Relaxed structures: Bi2Se3

Films of Bi2Se3 with (010) faces were cut to different thicknesses. Each has the bulk's composition, and bare surfaces. The in-plane lattice was held at the bulk's, and all atoms relaxed.

The (010) surface of Bi2Se3 (Pnma), 4.1 Å film, relaxed in PBEsol:
20
Lattice="11.3983 0 0 0 11.7013 0 0 0 15.0596" pbc="T T F"
Se 9.977 0.394 6.103
Se 7.121 6.245 6.103
Se 2.183 2.447 6.232
Se 10.738 4.504 6.176
Se 3.517 8.298 6.232
Se 6.359 10.355 6.176
Bi 3.405 0.13 7.143
Bi 2.294 5.981 7.143
Bi 5.601 3.645 7.44
Bi 0.098 9.495 7.44
Bi 11.3 2.206 7.62
Bi 5.797 8.057 7.62
Bi 9.104 5.72 7.916
Bi 7.993 11.571 7.916
Se 7.882 3.404 8.828
Se 9.216 9.254 8.828
Se 5.039 1.347 8.883
Se 0.66 7.197 8.883
Se 4.278 5.457 8.956
Se 1.422 11.307 8.956

The (010) surface of Bi2Se3 (Pnma), 6.2 Å film, relaxed in PBEsol:
30
Lattice="11.3983 0 0 0 11.7013 0 0 0 17.1192" pbc="T T F"
Bi 0.924 5.193 6.223
Bi 4.775 11.044 6.223
Se 10.195 0.764 6.434
Se 6.903 6.614 6.434
Se 9.931 4.059 6.542
Se 7.167 9.91 6.542
Se 2.277 2.985 6.562
Se 3.422 8.836 6.562
Bi 5.529 4.4 6.715
Bi 0.171 10.251 6.715
Se 5.051 0.785 8.56
Bi 0.238 2.188 8.56
Se 7.357 3.401 8.56
Se 3.921 5.614 8.56
Bi 9.028 5.758 8.56
Se 0.648 6.636 8.56
Bi 5.461 8.038 8.56
Se 9.741 9.252 8.56
Se 1.778 11.465 8.56
Bi 8.07 11.609 8.56
Bi 5.529 4.4 10.404
Bi 0.171 10.251 10.404
Se 2.277 2.985 10.557
Se 9.931 4.059 10.577
Se 3.422 8.836 10.557
Se 7.167 9.91 10.577
Se 10.195 0.764 10.685
Se 6.903 6.614 10.685
Bi 0.924 5.193 10.896
Bi 4.775 11.044 10.896

The (010) surface of Bi2Se3 (Pnma), 8.2 Å film, relaxed in PBEsol:
40
Lattice="11.3983 0 0 0 11.7013 0 0 0 19.1788" pbc="T T F"
Se 2.233 2.265 6.04
Se 3.467 8.116 6.04
Se 9.919 0.396 6.311
Se 10.813 4.392 6.281
Se 7.178 6.247 6.311
Se 6.284 10.243 6.281
Bi 2.194 5.822 6.914
Bi 3.505 11.673 6.914
Bi 5.854 3.86 7.083
Bi 11.243 9.711 7.083
Bi 0.163 2.128 7.775
Bi 5.537 7.979 7.775
Bi 9.33 5.628 8.169
Bi 7.768 11.479 8.169
Se 5.046 1.379 8.63
Se 0.653 7.23 8.63
Se 4.275 5.324 8.735
Se 1.424 11.175 8.735
Se 7.851 3.26 8.768
Se 9.247 9.111 8.768
Se 9.974 0.526 10.444
Se 2.151 2.59 10.41
Se 7.123 6.377 10.444
Se 3.548 8.441 10.41
Se 10.745 4.472 10.549
Se 6.353 10.322 10.549
Bi 3.63 0.222 11.01
Bi 2.069 6.073 11.01
Bi 5.862 3.722 11.404
Bi 11.236 9.573 11.404
Bi 0.155 1.991 12.096
Bi 5.544 7.841 12.096
Bi 7.893 0.029 12.265
Bi 9.204 5.879 12.265
Se 5.114 1.458 12.898
Se 4.22 5.455 12.868
Se 0.585 7.309 12.898
Se 1.479 11.305 12.868
Se 7.932 3.585 13.139
Se 9.166 9.436 13.139
